Mo2SSe2Te (P-6m2)

The starting structure is that of MoSe2 (P6_3/mmc), with 1/4 of the Se replaced by Te and 1/4 of the Se replaced by S in one ordered arrangement.

How was it computed?
We optimised the atoms and lattice with plane-wave r2SCAN+D3(BJ) in our DFT code, keeping the symmetry. For comparison we relaxed it with rVV10 (our DFT code) and the machine-learned potential MACE-MPA-0+D3(BJ).

Computing times, on virtual CPUs of a shared AMD EPYC server
Method | k-points | One run
r2SCAN+D3(BJ) (our DFT code) | 8×8×1 | 40 s on 1 CPU
r2SCAN+D3(BJ) (GPAW) | 8×8×1 | not given
rVV10 (our DFT code) | 8×8×1 | 30 s on 1 CPU
r2SCAN+rVV10 (VASP) | 8×8×1 | not given
mTASK (VASP) | 8×8×1 | not given
CAM-B3LYP (our DFT code) | 5×5×1 | 39 s on 2 CPUs
HSE06+D3(BJ) (VASP) | 4×4×1 | not given
CAM-B3LYP (VASP) | 5×5×1 | not given
HSE06+D3(BJ) (our DFT code) | 4×4×1 | 70 s on 1 CPU
MACE-MPA-0+D3(BJ) | n/a | under 1 s on 1 CPU
One run is the wall time to compute the 12-atom cell from scratch, at fixed geometry with those k-points, plus any analysis of its bands, orbitals and charges, which differs between methods. Semilocal runs correct the energies, forces and stresses of HSE06+D3(BJ) (VASP) and HSE06+D3(BJ) (our DFT code) for a coarse k-mesh, and a single run's time leaves them out.

The formation energy's elemental references include the S8 molecule.

Where are the atoms?
The crystal is hexagonal (P-6m2). Its primitive cell in POSCAR format:
Mo2SSe2Te
1.0
3.3207 0 0
-1.6604 2.8758 0
0 0 26.2719
S Se Mo Te
2 4 4 2
Direct
0.3333 0.6667 0.0574
0.3333 0.6667 0.9426
0 0 0.1755
0 0 0.8245
0.3333 0.6667 0.5628
0.3333 0.6667 0.4372
0.3333 0.6667 0.2377
0 0 0
0.3333 0.6667 0.7623
0 0 0.5
0 0 0.3097
0 0 0.6903

What does the calculation predict?
Method | Formation energy (eV/atom) | Bulk modulus (GPa) | Shear modulus (GPa)
r2SCAN+D3(BJ) | −0.675 | n/a | n/a
rVV10 | −0.544 | 49 | 31
MACE-MPA-0+D3(BJ) | −0.630 | 54 | 29

What is known of its stability?
At 0 K, rVV10 finds no imaginary vibration at the zone centre.